Relaxed structures: Ga3AlN3P

Biaxial strain was applied to Ga3AlN3P in the (0001) plane. Positive strain is tensile. Indices refer to the conventional cell of the ordered crystal (P3m1). The atoms and the rest of the lattice relaxed, so that the only stress is the imposed one.

Ga3AlN3P (P3m1), -0.75% biaxial strain in the (0001) plane, relaxed in PBE (VASP):
{"group": "P3m1", "cell": {"a": 3.336, "c": 11.209}, "sites": [["Al", "1a", 0, 0, 0.7854], ["Ga", "1a", 0, 0, 0.2409], ["Ga", "1c", "2/3", "1/3", 0.0103], ["Ga", "1c", "2/3", "1/3", 0.4721], ["N", "1a", 0, 0, 0.4173], ["N", "1a", 0, 0, 0.9544], ["N", "1c", "2/3", "1/3", 0.1861], ["P", "1c", "2/3", "1/3", 0.6834]]}

Ga3AlN3P (P3m1), +0.75% biaxial strain in the (0001) plane, relaxed in PBE (VASP):
{"group": "P3m1", "cell": {"a": 3.387, "c": 11.131}, "sites": [["Al", "1a", 0, 0, 0.7845], ["Ga", "1a", 0, 0, 0.2403], ["Ga", "1c", "2/3", "1/3", 0.0096], ["Ga", "1c", "2/3", "1/3", 0.4715], ["N", "1a", 0, 0, 0.4178], ["N", "1a", 0, 0, 0.9549], ["N", "1c", "2/3", "1/3", 0.1866], ["P", "1c", "2/3", "1/3", 0.6847]]}

Ga3AlN3P (P3m1), +1.5% biaxial strain in the (0001) plane, relaxed in PBE (VASP):
{"group": "P3m1", "cell": {"a": 3.412, "c": 11.09}, "sites": [["Al", "1a", 0, 0, 0.784], ["Ga", "1a", 0, 0, 0.24], ["Ga", "1c", "2/3", "1/3", 0.0093], ["Ga", "1c", "2/3", "1/3", 0.4714], ["N", "1a", 0, 0, 0.4181], ["N", "1a", 0, 0, 0.9551], ["N", "1c", "2/3", "1/3", 0.1869], ["P", "1c", "2/3", "1/3", 0.6853]]}

Ga3AlN3P (P3m1), +1.5% biaxial strain in the (0001) plane, other dimensions held, relaxed in PBE (VASP):
{"group": "P3m1", "cell": {"a": 3.412, "c": 11.171}, "sites": [["Al", "1a", 0, 0, 0.7843], ["Ga", "1a", 0, 0, 0.2403], ["Ga", "1c", "2/3", "1/3", 0.0096], ["Ga", "1c", "2/3", "1/3", 0.4715], ["N", "1a", 0, 0, 0.4178], ["N", "1a", 0, 0, 0.9547], ["N", "1c", "2/3", "1/3", 0.1865], ["P", "1c", "2/3", "1/3", 0.6853]]}
